Crystal record: ScHfAg (Pnma)

The starting structure is a calculated one from the Alexandria database (agm003141106).

Method
Structure relaxed by r2SCAN in our DFT code. Also run on that structure: the hybrid HSE06 (our DFT code). Relaxed separately: PBEsol (our DFT code) and the machine-learned potential MACE-MPA-0.

Computing times, on virtual CPUs of a shared AMD EPYC server
Method | k-points | One run
r2SCAN (our DFT code) | 5×10×3 | 1.7 min on 1 CPU
r2SCAN (GPAW) | 5×10×3 | not given
PBEsol (our DFT code) | 5×10×3 | 58 s on 1 CPU
rMS-RPBEl (VASP) | 5×10×3 | not given
r2SCAN+SOC (our DFT code) | 5×10×3 | 70 s on 6 CPUs
HSE03 (our DFT code) | 5×10×3 | 48 s on 12 CPUs
HSE06 (our DFT code) | 5×10×3 | 46 s on 12 CPUs
MACE-MPA-0 | n/a | under 1 s on 1 CPU
One run is the wall time to compute the 12-atom cell from scratch, at fixed geometry with those k-points, plus any analysis of its bands, orbitals and charges, which differs between methods.

HSE06 tends to make a metal's bands too wide and its moments too large, so a GGA is often nearer to measurement. The density of states is a broadened average over interpolated bands, and can be 20% or more from the value at the Fermi level itself.

Structure
data_ScHfAg
_symmetry_space_group_name_H-M 'Pnma'
_symmetry_Int_Tables_number 62
_cell_length_a 6.391
_cell_length_b 3.191
_cell_length_c 12.256
_cell_angle_alpha 90
_cell_angle_beta 90
_cell_angle_gamma 90
loop_
_atom_site_label
_atom_site_fract_x
_atom_site_fract_y
_atom_site_fract_z
Sc1 0.1286 0.25 0.9085
Ag1 0.126 0.25 0.2494
Hf1 0.1208 0.25 0.5837

Properties
Property | Method and value
Formation energy (eV/atom) | r2SCAN gives −0.089, PBEsol gives −0.124, MACE-MPA-0 gives −0.125
Volume per atom (Å³) | r2SCAN gives 20.83, PBEsol gives 20.14, MACE-MPA-0 gives 21.06
Bulk modulus (GPa) | PBEsol gives 96, MACE-MPA-0 gives 82
Density of states within 0.4 eV of E_F (states/eV per atom) | r2SCAN gives 1.01, HSE06 gives 0.88, PBEsol gives 1.01
Shear modulus (GPa) | PBEsol gives 35, MACE-MPA-0 gives 38
Debye temperature from elasticity (K) | PBEsol gives 242, MACE-MPA-0 gives 251

It has no band gap in r2SCAN, and the states at the Fermi level are mainly Sc d and Hf d. It has none in HSE03 or HSE06 either.

Stability
At 0 K, PBEsol finds no imaginary vibration at the zone centre.